Relaxed structures: ZrSiS

In ZrSiS, a fraction x of the S atoms was replaced by Se. Every composition used one cell of 12 atoms with 4 of these sites, and the atoms and the lattice relaxed.

ZrSiS (P4/nmm), relaxed in r2SCAN (VASP):
{"group": "P4/nmm", "origin": 2, "cell": {"a": 3.544, "c": 8.176}, "sites": [["S", "2c", 0.25, 0.25, 0.3775], ["Si", "2a", 0.25, 0.75, 0], ["Zr", "2c", 0.25, 0.25, 0.7324]]}

ZrSiS (P4/nmm), relaxed in LDA (Quantum ESPRESSO):
{"group": "P4/nmm", "origin": 2, "cell": {"a": 3.491, "c": 8.011}, "sites": [["S", "2c", 0.25, 0.25, 0.3804], ["Si", "2a", 0.25, 0.75, 0], ["Zr", "2c", 0.25, 0.25, 0.7295]]}

ZrSiS (P4/nmm), relaxed in SCAN+rVV10 (VASP):
{"group": "P4/nmm", "origin": 2, "cell": {"a": 3.536, "c": 8.142}, "sites": [["S", "2c", 0.25, 0.25, 0.3778], ["Si", "2a", 0.25, 0.75, 0], ["Zr", "2c", 0.25, 0.25, 0.7319]]}

Zr4Si4SeS3 (I4mm), relaxed in PBEsol (VASP):
{"group": "I4mm", "cell": {"a": 4.992, "c": 16.352}, "sites": [["S", "2a", 0, 0, 0.5619], ["S", "4b", 0, 0.5, 0.4385], ["Se", "2a", 0, 0, 0.0566], ["Si", "8c", 0.2496, 0.2496, 0.2505], ["Zr", "2a", 0, 0, 0.3845], ["Zr", "2a", 0, 0, 0.8822], ["Zr", "4b", 0, 0.5, 0.1179]]}

Zr4Si4SeS3 (I4mm), relaxed in LDA (Quantum ESPRESSO):
{"group": "I4mm", "cell": {"a": 4.961, "c": 16.211}, "sites": [["S", "2a", 0, 0, 0.5616], ["S", "4b", 0, 0.5, 0.4389], ["Se", "2a", 0, 0, 0.0566], ["Si", "8c", 0.2496, 0.2496, 0.2504], ["Zr", "2a", 0, 0, 0.3849], ["Zr", "2a", 0, 0, 0.8825], ["Zr", "4b", 0, 0.5, 0.1175]]}

Zr4Si4SeS3 (I4mm), relaxed in SCAN+rVV10 (VASP):
{"group": "I4mm", "cell": {"a": 5.022, "c": 16.513}, "sites": [["S", "2a", 0, 0, 0.5631], ["S", "4b", 0, 0.5, 0.4371], ["Se", "2a", 0, 0, 0.0578], ["Si", "8c", 0.2497, 0.2497, 0.2505], ["Zr", "2a", 0, 0, 0.3834], ["Zr", "2a", 0, 0, 0.8814], ["Zr", "4b", 0, 0.5, 0.1191]]}

Zr2Si2SeS (P4mm), relaxed in r2SCAN (VASP):
{"group": "P4mm", "cell": {"a": 3.55, "c": 8.63}, "sites": [["S", "1a", 0, 0, 0.3613], ["Se", "1b", 0.5, 0.5, 0.6231], ["Si", "2c", 0, 0.5, 0.003], ["Zr", "1a", 0, 0, 0.7526], ["Zr", "1b", 0.5, 0.5, 0.2569]]}

Zr2Si2SeS (P4mm), relaxed in LDA (Quantum ESPRESSO):
{"group": "P4mm", "cell": {"a": 3.519, "c": 8.235}, "sites": [["S", "1a", 0, 0, 0.3731], ["Se", "1b", 0.5, 0.5, 0.6166], ["Si", "2c", 0, 0.5, 0.0022], ["Zr", "1a", 0, 0, 0.7415], ["Zr", "1b", 0.5, 0.5, 0.2644]]}

Zr2Si2SeS (P4mm), relaxed in SCAN+rVV10 (VASP):
{"group": "P4mm", "cell": {"a": 3.549, "c": 8.508}, "sites": [["S", "1a", 0, 0, 0.3654], ["Se", "1b", 0.5, 0.5, 0.6209], ["Si", "2c", 0, 0.5, 0.0025], ["Zr", "1a", 0, 0, 0.7493], ["Zr", "1b", 0.5, 0.5, 0.2594]]}

Zr4Si4Se3S (I4mm), relaxed in PBEsol (VASP):
{"group": "I4mm", "cell": {"a": 5.033, "c": 16.795}, "sites": [["S", "2a", 0, 0, 0.9334], ["Se", "2a", 0, 0, 0.4407], ["Se", "4b", 0, 0.5, 0.0599], ["Si", "8c", 0.2498, 0.2498, 0.2506], ["Zr", "2a", 0, 0, 0.122], ["Zr", "2a", 0, 0, 0.6228], ["Zr", "4b", 0, 0.5, 0.3794]]}

Zr4Si4Se3S (I4mm), relaxed in LDA (Quantum ESPRESSO):
{"group": "I4mm", "cell": {"a": 5.004, "c": 16.615}, "sites": [["S", "2a", 0, 0, 0.9341], ["Se", "2a", 0, 0, 0.4409], ["Se", "4b", 0, 0.5, 0.0596], ["Si", "8c", 0.2498, 0.2498, 0.2506], ["Zr", "2a", 0, 0, 0.1212], ["Zr", "2a", 0, 0, 0.6222], ["Zr", "4b", 0, 0.5, 0.38]]}

Zr4Si4Se3S (I4mm), relaxed in SCAN+rVV10 (VASP):
{"group": "I4mm", "cell": {"a": 5.04, "c": 17.275}, "sites": [["S", "2a", 0, 0, 0.9291], ["Se", "2a", 0, 0, 0.4374], ["Se", "4b", 0, 0.5, 0.0629], ["Si", "8c", 0.25, 0.25, 0.2507], ["Zr", "2a", 0, 0, 0.1259], ["Zr", "2a", 0, 0, 0.6261], ["Zr", "4b", 0, 0.5, 0.3765]]}

ZrSiSe (P4/nmm), relaxed in r2SCAN (VASP):
{"group": "P4/nmm", "origin": 2, "cell": {"a": 3.577, "c": 8.947}, "sites": [["Se", "2c", 0.25, 0.25, 0.3644], ["Si", "2a", 0.25, 0.75, 0], ["Zr", "2c", 0.25, 0.25, 0.758]]}

ZrSiSe (P4/nmm), relaxed in LDA (Quantum ESPRESSO):
{"group": "P4/nmm", "origin": 2, "cell": {"a": 3.557, "c": 8.374}, "sites": [["Se", "2c", 0.25, 0.25, 0.378], ["Si", "2a", 0.25, 0.75, 0], ["Zr", "2c", 0.25, 0.25, 0.7446]]}

ZrSiSe (P4/nmm), relaxed in SCAN+rVV10 (VASP):
{"group": "P4/nmm", "origin": 2, "cell": {"a": 3.577, "c": 8.786}, "sites": [["Se", "2c", 0.25, 0.25, 0.3684], ["Si", "2a", 0.25, 0.75, 0], ["Zr", "2c", 0.25, 0.25, 0.7544]]}
